Relaxed structures: AuAlSe2

Sheets with different numbers of (010) layers were taken from layered AuAlSe2, stacked as in the bulk. Indices refer to the conventional cell of the ordered crystal (Pmn21). Each sheet stands free in vacuum, and its atoms and in-plane lattice relaxed.

A sheet of AuAlSe2 (Pmn21), 4 layers, relaxed in PBE+D3(BJ) (GPAW):
16
Lattice="3.9185 0 0 0 4.3768 0 0 0 32.5512" pbc="T T F"
Se 1.959 1.089 6.447
Al 0 1.059 7.947
Au 1.959 2.738 8.425
Se 0 3.863 9.724
Se 1.959 1.674 11.979
Au 0 0.577 13.31
Al 1.959 3.279 13.729
Se 0 3.228 15.232
Se 1.959 1.039 17.319
Al 0 1.09 18.822
Au 1.959 2.765 19.241
Se 0 3.863 20.572
Se 1.959 1.674 22.827
Au 0 0.55 24.126
Al 1.959 3.248 24.605
Se 0 3.277 26.104
